Ru4IrPtCo2Al8 (I4/mmm)

This crystal was modelled from Ru2IrCoAl4 (P4/mmm; itself made from RuAl by substitution) by replacing 50% of the Ir by Pt in an ordered pattern.

How was it computed?
Structure relaxed by r2SCAN in the program VASP. Also run on that structure: LDA (GPAW). Relaxed separately: PBEsol (VASP) and the machine-learned potential SevenNet-0.

Computing times, on virtual CPUs of a shared Intel Xeon server
Method | k-points | One run
r2SCAN (VASP) | 6×6×6 | not given
r2SCAN (GPAW) | 6×6×6 | 12 min on 8 CPUs
PBEsol (VASP) | 6×6×6 | not given
LDA (GPAW) | 6×6×6 | 2.3 min on 8 CPUs
r2SCAN+rVV10 (VASP) | 6×6×6 | not given
SevenNet-0 | n/a | under 1 s on 1 CPU
One run is the wall time to compute the 16-atom cell from scratch, at fixed geometry with those k-points, plus any analysis of its bands, orbitals and charges, which differs between methods.

The properties listed below are for a state with no moment on Co. The density of states is a broadened average over interpolated bands, and can be 20% or more from the value at the Fermi level itself.

What does the calculation predict?
Method | Formation energy (eV/atom) | Volume per atom (Å³) | Bulk modulus (GPa) | Density of states within 0.4 eV of E_F (states/eV per atom)
r2SCAN | −0.810 | 12.96 | n/a | 0.40
PBEsol | −0.748 | 12.90 | n/a | 0.48
SevenNet-0 | −0.795 | 13.28 | 197 | n/a
LDA | n/a | n/a | n/a | 0.49

It has no band gap in r2SCAN, and the states at the Fermi level are mainly Ru d and Co d.

What is known of its stability?
At 0 K, SevenNet-0 finds a vibration that is very soft or unstable. Its r2SCAN energy of mixing from Ru2IrCoAl4 and Ru2PtCoAl4 in the P4/mmm structure is −3 meV/atom.

Where are the atoms?
Tetragonal, I4/mmm (No. 139), with a = 5.932 Å, c = 11.787 Å
Al 16m (0.253, 0.253, 0.1275)
Co 4c (0, 1/2, 0)
Ru 4d (0, 1/2, 1/4), 4e (0, 0, 0.2470)
Pt 2a (0, 0, 0)
Ir 2b (0, 0, 1/2)